Relaxed structures: Li6AsSb

In Li6AsSb, every Sb atom was replaced by P or Bi. Each began in the structure of Li6AsSb, and the atoms and the lattice relaxed within its symmetry.

Li6AsSb (P-6m2), relaxed in r2SCAN (VASP):
{"group": "P-6m2", "cell": {"a": 4.515, "c": 8.058}, "sites": [["As", "1f", "2/3", "1/3", 0.5], ["Li", "1a", 0, 0, 0], ["Li", "1b", 0, 0, 0.5], ["Li", "2h", "1/3", "2/3", 0.3439], ["Li", "2i", "2/3", "1/3", 0.1711], ["Sb", "1c", "1/3", "2/3", 0]]}

Li6AsSb (P-6m2), relaxed in r2SCAN+SOC (VASP):
{"group": "P-6m2", "cell": {"a": 4.534, "c": 8.073}, "sites": [["As", "1f", "2/3", "1/3", 0.5], ["Li", "1a", 0, 0, 0], ["Li", "1b", 0, 0, 0.5], ["Li", "2h", "1/3", "2/3", 0.343], ["Li", "2i", "2/3", "1/3", 0.1725], ["Sb", "1c", "1/3", "2/3", 0]]}

Li6AsP (P-6m2), relaxed in r2SCAN (VASP):
{"group": "P-6m2", "cell": {"a": 4.281, "c": 7.65}, "sites": [["As", "1f", "2/3", "1/3", 0.5], ["Li", "1a", 0, 0, 0], ["Li", "1b", 0, 0, 0.5], ["Li", "2h", "1/3", "2/3", 0.3323], ["Li", "2i", "2/3", "1/3", 0.1627], ["P", "1c", "1/3", "2/3", 0]]}

Li6AsP (P-6m2), relaxed in r2SCAN+SOC (VASP):
{"group": "P-6m2", "cell": {"a": 4.297, "c": 7.673}, "sites": [["As", "1f", "2/3", "1/3", 0.5], ["Li", "1a", 0, 0, 0], ["Li", "1b", 0, 0, 0.5], ["Li", "2h", "1/3", "2/3", 0.3311], ["Li", "2i", "2/3", "1/3", 0.1625], ["P", "1c", "1/3", "2/3", 0]]}

Li6AsBi (P-6m2), relaxed in r2SCAN (VASP):
{"group": "P-6m2", "cell": {"a": 4.569, "c": 8.125}, "sites": [["As", "1f", "2/3", "1/3", 0.5], ["Bi", "1c", "1/3", "2/3", 0], ["Li", "1a", 0, 0, 0], ["Li", "1b", 0, 0, 0.5], ["Li", "2h", "1/3", "2/3", 0.345], ["Li", "2i", "2/3", "1/3", 0.1751]]}

Li6AsBi (P-6m2), relaxed in r2SCAN+SOC (VASP):
{"group": "P-6m2", "cell": {"a": 4.591, "c": 8.169}, "sites": [["As", "1f", "2/3", "1/3", 0.5], ["Bi", "1c", "1/3", "2/3", 0], ["Li", "1a", 0, 0, 0], ["Li", "1b", 0, 0, 0.5], ["Li", "2h", "1/3", "2/3", 0.3451], ["Li", "2i", "2/3", "1/3", 0.1757]]}
